Relaxed structures: InAlPAs

Biaxial strain was applied to InAlPAs in the (001) plane. Positive strain is tensile. Indices refer to the conventional cell of the ordered crystal (Pmm2). On the tetragonal axes of the simpler crystal in which P and As aren't told apart, (001) is of the type {001}. The atoms and the rest of the lattice relaxed, so that the only stress is the imposed one.

InAlPAs (Pmm2), relaxed in rSCAN (VASP):
{"group": "Pmm2", "cell": {"a": 4.069, "b": 4.093, "c": 5.79}, "sites": [["Al", "1c", 0.5, 0, 0.7422], ["As", "1d", 0.5, 0.5, 0.9775], ["In", "1b", 0, 0.5, 0.2585], ["P", "1a", 0, 0, 0.5218]]}

InAlPAs (Pmm2), +1% biaxial strain in the (001) plane, relaxed in r2SCAN (VASP):
{"group": "Pmm2", "cell": {"a": 4.111, "b": 4.139, "c": 5.731}, "sites": [["Al", "1c", 0.5, 0, 0.7422], ["As", "1d", 0.5, 0.5, 0.9771], ["In", "1b", 0, 0.5, 0.2588], ["P", "1a", 0, 0, 0.522]]}

InAlPAs (Pmm2), +1% biaxial strain in the (001) plane, relaxed in PBEsol (VASP):
{"group": "Pmm2", "cell": {"a": 4.108, "b": 4.135, "c": 5.706}, "sites": [["Al", "1c", 0.5, 0, 0.7417], ["As", "1d", 0.5, 0.5, 0.9779], ["In", "1b", 0, 0.5, 0.2592], ["P", "1a", 0, 0, 0.5212]]}

InAlPAs (Pmm2), +1% biaxial strain in the (001) plane, relaxed in rVV10 (Quantum ESPRESSO):
{"group": "Pmm2", "cell": {"a": 4.163, "b": 4.195, "c": 5.812}, "sites": [["Al", "1c", 0.5, 0, 0.7411], ["As", "1d", 0.5, 0.5, 0.9764], ["In", "1b", 0, 0.5, 0.2596], ["P", "1a", 0, 0, 0.5229]]}

InAlPAs (Pmm2), +1% biaxial strain in the (001) plane, relaxed in rSCAN (VASP):
{"group": "Pmm2", "cell": {"a": 4.11, "b": 4.134, "c": 5.728}, "sites": [["Al", "1c", 0.5, 0, 0.7421], ["As", "1d", 0.5, 0.5, 0.9772], ["In", "1b", 0, 0.5, 0.2587], ["P", "1a", 0, 0, 0.522]]}

InAlPAs (Pmm2), +2% biaxial strain in the (001) plane, relaxed in r2SCAN (VASP):
{"group": "Pmm2", "cell": {"a": 4.152, "b": 4.18, "c": 5.668}, "sites": [["Al", "1c", 0.5, 0, 0.7421], ["As", "1d", 0.5, 0.5, 0.9767], ["In", "1b", 0, 0.5, 0.2589], ["P", "1a", 0, 0, 0.5223]]}

InAlPAs (Pmm2), +2% biaxial strain in the (001) plane, relaxed in PBEsol (VASP):
{"group": "Pmm2", "cell": {"a": 4.149, "b": 4.176, "c": 5.64}, "sites": [["Al", "1c", 0.5, 0, 0.7416], ["As", "1d", 0.5, 0.5, 0.9775], ["In", "1b", 0, 0.5, 0.2593], ["P", "1a", 0, 0, 0.5216]]}

InAlPAs (Pmm2), +2% biaxial strain in the (001) plane, relaxed in rVV10 (Quantum ESPRESSO):
{"group": "Pmm2", "cell": {"a": 4.204, "b": 4.237, "c": 5.75}, "sites": [["Al", "1c", 0.5, 0, 0.741], ["As", "1d", 0.5, 0.5, 0.976], ["In", "1b", 0, 0.5, 0.2597], ["P", "1a", 0, 0, 0.5232]]}

InAlPAs (Pmm2), +2% biaxial strain in the (001) plane, relaxed in rSCAN (VASP):
{"group": "Pmm2", "cell": {"a": 4.15, "b": 4.175, "c": 5.668}, "sites": [["Al", "1c", 0.5, 0, 0.7419], ["As", "1d", 0.5, 0.5, 0.9768], ["In", "1b", 0, 0.5, 0.259], ["P", "1a", 0, 0, 0.5223]]}

InAlPAs (Pmm2), +3% biaxial strain in the (001) plane, relaxed in r2SCAN (VASP):
{"group": "Pmm2", "cell": {"a": 4.193, "b": 4.221, "c": 5.605}, "sites": [["Al", "1c", 0.5, 0, 0.742], ["As", "1d", 0.5, 0.5, 0.9764], ["In", "1b", 0, 0.5, 0.2589], ["P", "1a", 0, 0, 0.5227]]}

InAlPAs (Pmm2), +3% biaxial strain in the (001) plane, relaxed in PBEsol (VASP):
{"group": "Pmm2", "cell": {"a": 4.19, "b": 4.217, "c": 5.573}, "sites": [["Al", "1c", 0.5, 0, 0.7415], ["As", "1d", 0.5, 0.5, 0.977], ["In", "1b", 0, 0.5, 0.2594], ["P", "1a", 0, 0, 0.5221]]}

InAlPAs (Pmm2), +3% biaxial strain in the (001) plane, relaxed in rVV10 (Quantum ESPRESSO):
{"group": "Pmm2", "cell": {"a": 4.245, "b": 4.279, "c": 5.686}, "sites": [["Al", "1c", 0.5, 0, 0.7409], ["As", "1d", 0.5, 0.5, 0.9757], ["In", "1b", 0, 0.5, 0.2598], ["P", "1a", 0, 0, 0.5236]]}

InAlPAs (Pmm2), +3% biaxial strain in the (001) plane, relaxed in rSCAN (VASP):
{"group": "Pmm2", "cell": {"a": 4.191, "b": 4.216, "c": 5.605}, "sites": [["Al", "1c", 0.5, 0, 0.7419], ["As", "1d", 0.5, 0.5, 0.9765], ["In", "1b", 0, 0.5, 0.259], ["P", "1a", 0, 0, 0.5227]]}

InAlPAs (Pmm2), +3% biaxial strain in the (001) plane, other dimensions held, relaxed in r2SCAN (VASP):
{"group": "Pmm2", "cell": {"a": 4.193, "b": 4.221, "c": 5.792}, "sites": [["Al", "1c", 0.5, 0, 0.7423], ["As", "1d", 0.5, 0.5, 0.9775], ["In", "1b", 0, 0.5, 0.2586], ["P", "1a", 0, 0, 0.5217]]}

InAlPAs (Pmm2), +3% biaxial strain in the (001) plane, other dimensions held, relaxed in PBEsol (VASP):
{"group": "Pmm2", "cell": {"a": 4.19, "b": 4.217, "c": 5.771}, "sites": [["Al", "1c", 0.5, 0, 0.7418], ["As", "1d", 0.5, 0.5, 0.9784], ["In", "1b", 0, 0.5, 0.259], ["P", "1a", 0, 0, 0.5209]]}

InAlPAs (Pmm2), +3% biaxial strain in the (001) plane, other dimensions held, relaxed in rVV10 (Quantum ESPRESSO):
{"group": "Pmm2", "cell": {"a": 4.245, "b": 4.279, "c": 5.874}, "sites": [["Al", "1c", 0.5, 0, 0.7412], ["As", "1d", 0.5, 0.5, 0.9768], ["In", "1b", 0, 0.5, 0.2594], ["P", "1a", 0, 0, 0.5226]]}

InAlPAs (Pmm2), +3% biaxial strain in the (001) plane, other dimensions held, relaxed in rSCAN (VASP):
{"group": "Pmm2", "cell": {"a": 4.191, "b": 4.216, "c": 5.79}, "sites": [["Al", "1c", 0.5, 0, 0.7421], ["As", "1d", 0.5, 0.5, 0.9776], ["In", "1b", 0, 0.5, 0.2586], ["P", "1a", 0, 0, 0.5217]]}
